Relaxed structures: W2TeO9

Biaxial strain was applied to W2TeO9 in the (001) plane. Positive strain is tensile. Indices refer to the conventional cell of the ordered crystal (P4/mmm). The atoms and the rest of the lattice relaxed, so that the only stress is the imposed one.

W2TeO9 (P4/mmm), unstable to distortion according to a learned potential, relaxed in LAK (VASP):
{"group": "P4/mmm", "cell": {"a": 3.801, "c": 11.387}, "sites": [["O", "1b", 0, 0, 0.5], ["O", "2f", 0, 0.5, 0], ["O", "2g", 0, 0, 0.1653], ["O", "4i", 0, 0.5, 0.3338], ["Te", "1a", 0, 0, 0], ["W", "2g", 0, 0, 0.3328]]}

W2TeO9 (P4/mmm), -2% biaxial strain in the (001) plane, relaxed in r2SCAN (VASP):
{"group": "P4/mmm", "cell": {"a": 3.715, "c": 11.384}, "sites": [["O", "1b", 0, 0, 0.5], ["O", "2f", 0, 0.5, 0], ["O", "2g", 0, 0, 0.1653], ["O", "4i", 0, 0.5, 0.334], ["Te", "1a", 0, 0, 0], ["W", "2g", 0, 0, 0.3327]]}

W2TeO9 (P4/mmm), -2% biaxial strain in the (001) plane, relaxed in PBEsol (Quantum ESPRESSO):
{"group": "P4/mmm", "cell": {"a": 3.72, "c": 11.396}, "sites": [["O", "1b", 0, 0, 0.5], ["O", "2f", 0, 0.5, 0], ["O", "2g", 0, 0, 0.1674], ["O", "4i", 0, 0.5, 0.3353], ["Te", "1a", 0, 0, 0], ["W", "2g", 0, 0, 0.3338]]}

W2TeO9 (P4/mmm), -1% biaxial strain in the (001) plane, relaxed in r2SCAN (VASP):
{"group": "P4/mmm", "cell": {"a": 3.753, "c": 11.369}, "sites": [["O", "1b", 0, 0, 0.5], ["O", "2f", 0, 0.5, 0], ["O", "2g", 0, 0, 0.1654], ["O", "4i", 0, 0.5, 0.334], ["Te", "1a", 0, 0, 0], ["W", "2g", 0, 0, 0.3328]]}

W2TeO9 (P4/mmm), -1% biaxial strain in the (001) plane, relaxed in PBEsol (Quantum ESPRESSO):
{"group": "P4/mmm", "cell": {"a": 3.758, "c": 11.385}, "sites": [["O", "1b", 0, 0, 0.5], ["O", "2f", 0, 0.5, 0], ["O", "2g", 0, 0, 0.1676], ["O", "4i", 0, 0.5, 0.3353], ["Te", "1a", 0, 0, 0], ["W", "2g", 0, 0, 0.3339]]}

W2TeO9 (P4/mmm), +1% biaxial strain in the (001) plane, relaxed in r2SCAN (VASP):
{"group": "P4/mmm", "cell": {"a": 3.829, "c": 11.342}, "sites": [["O", "1b", 0, 0, 0.5], ["O", "2f", 0, 0.5, 0], ["O", "2g", 0, 0, 0.1656], ["O", "4i", 0, 0.5, 0.3341], ["Te", "1a", 0, 0, 0], ["W", "2g", 0, 0, 0.333]]}

W2TeO9 (P4/mmm), +1% biaxial strain in the (001) plane, relaxed in PBEsol (Quantum ESPRESSO):
{"group": "P4/mmm", "cell": {"a": 3.834, "c": 11.372}, "sites": [["O", "1b", 0, 0, 0.5], ["O", "2f", 0, 0.5, 0], ["O", "2g", 0, 0, 0.1683], ["O", "4i", 0, 0.5, 0.3356], ["Te", "1a", 0, 0, 0], ["W", "2g", 0, 0, 0.3341]]}

W2TeO9 (P4/mmm), +2% biaxial strain in the (001) plane, relaxed in r2SCAN (VASP):
{"group": "P4/mmm", "cell": {"a": 3.867, "c": 11.331}, "sites": [["O", "1b", 0, 0, 0.5], ["O", "2f", 0, 0.5, 0], ["O", "2g", 0, 0, 0.1658], ["O", "4i", 0, 0.5, 0.3342], ["Te", "1a", 0, 0, 0], ["W", "2g", 0, 0, 0.3331]]}

W2TeO9 (P4/mmm), +2% biaxial strain in the (001) plane, relaxed in PBEsol (Quantum ESPRESSO):
{"group": "P4/mmm", "cell": {"a": 3.872, "c": 11.37}, "sites": [["O", "1b", 0, 0, 0.5], ["O", "2f", 0, 0.5, 0], ["O", "2g", 0, 0, 0.1689], ["O", "4i", 0, 0.5, 0.3358], ["Te", "1a", 0, 0, 0], ["W", "2g", 0, 0, 0.3342]]}

W2TeO9 (P4/mmm), +2% biaxial strain in the (001) plane, relaxed in LAK (VASP):
{"group": "P4/mmm", "cell": {"a": 3.877, "c": 11.362}, "sites": [["O", "1b", 0, 0, 0.5], ["O", "2f", 0, 0.5, 0], ["O", "2g", 0, 0, 0.1656], ["O", "4i", 0, 0.5, 0.334], ["Te", "1a", 0, 0, 0], ["W", "2g", 0, 0, 0.333]]}

W2TeO9 (P4/mmm), +2% biaxial strain in the (001) plane, other dimensions held, relaxed in r2SCAN (VASP):
{"group": "P4/mmm", "cell": {"a": 3.867, "c": 11.355}, "sites": [["O", "1b", 0, 0, 0.5], ["O", "2f", 0, 0.5, 0], ["O", "2g", 0, 0, 0.1658], ["O", "4i", 0, 0.5, 0.3342], ["Te", "1a", 0, 0, 0], ["W", "2g", 0, 0, 0.3331]]}

W2TeO9 (P4/mmm), +2% biaxial strain in the (001) plane, other dimensions held, relaxed in PBEsol (Quantum ESPRESSO):
{"group": "P4/mmm", "cell": {"a": 3.872, "c": 11.376}, "sites": [["O", "1b", 0, 0, 0.5], ["O", "2f", 0, 0.5, 0], ["O", "2g", 0, 0, 0.1689], ["O", "4i", 0, 0.5, 0.3358], ["Te", "1a", 0, 0, 0], ["W", "2g", 0, 0, 0.3342]]}
